Computed properties of Hf2VSnSe8 (P2/m)

The starting structure is that of HfSe2 (P-3m1), with 1/4 of the Hf replaced by V and 1/4 of the Hf replaced by Sn in one ordered arrangement.

Method
The geometry is from r2SCAN+D3(BJ) (our DFT code, 500 eV cutoff) under symmetry constraints. Single-point runs followed with GAM (VASP). Values from rVV10 (our DFT code) follow a separate relaxation.

Computing times, on virtual CPUs of a shared Intel Xeon server
Method | k-points | One run
r2SCAN+D3(BJ) (our DFT code) | 5×4×5 | 2.2 min on 4 CPUs
r2SCAN+D3(BJ) (VASP) | 5×4×5 | not given
rVV10 (our DFT code) | 5×4×5 | 93 s on 4 CPUs
GAM (VASP) | 5×4×5 | not given
r2SCAN+rVV10 (our DFT code) | 5×4×5 | 1.9 min on 2 CPUs
HSE06+D3(BJ) (our DFT code) | 5×4×5 | 1.7 min on 16 CPUs
PBEsol+DMFT (w2dynamics) | 6×6×6 | not given
One run is the wall time to compute the 12-atom cell from scratch, at fixed geometry with those k-points, plus any analysis of its bands, orbitals and charges, which differs between methods. DMFT's k-points and times are for primitive cells, which can have fewer atoms, and one run covers its bands and all the iterations of its loop.

r2SCAN+D3(BJ) tends to overstate a metal's moments. GAM is a nonseparable gradient functional of the Minnesota family, made for molecules, including those with transition metals. Bulk Hf2VSnSe8 was computed with parallel spins. At its relaxed geometry under rVV10, the lower of two antiparallel starts ends about 30 meV per magnetic atom lower, so the moment, gap and stability given are not the ground state's. That test may not hold for r2SCAN+D3(BJ), which finds much larger moments.

Properties
Property | Method and value
Formation energy (eV/atom) | r2SCAN+D3(BJ) gives −1.033, rVV10 gives −0.818
Spin moment per atom (μB) | r2SCAN+D3(BJ) gives 0.10, rVV10 gives 0.08, GAM gives 0.10
Volume per atom (Å³) | r2SCAN+D3(BJ) gives 24.31, rVV10 gives 25.04
Bulk modulus (GPa) | rVV10 gives 37

It has no band gap in r2SCAN+D3(BJ), and the states at the Fermi level are mainly Se p and V d. In VASP, r2SCAN+D3(BJ) converged to another spin state. Local-orbital PBEsol in the program CP2K has no result, as it didn't converge within the allowed steps. Dynamical mean-field theory (PBEsol+DMFT in w2dynamics; U = 4.9 eV and J = 0.64 eV on V d; a static U of 3 eV on Se p) describes the paramagnet at 600 K. Such results depend on U and J, and some true Mott insulators stay metals. The paramagnet is a metal whose quasiparticles are damped, so its mass enhancement is rough. It has a mass enhancement of 1.9 and unscreened d moments of up to 1.2 μB.

Stability
At 0 K, rVV10 finds it unstable in this magnetic order.

Structure
Monoclinic, P2/m (No. 10), with a = 6.083 Å, b = 7.496 Å, c = 6.399 Å, β = 90.7°
V 1f (0, 1/2, 1/2)
Se 4o (0.249, 0.264, 0.661), 2m (0.263, 0, 0.153), 2n (0.250, 1/2, 0.183)
Sn 1c (0, 0, 1/2)
Hf 2i (0, 0.253, 0)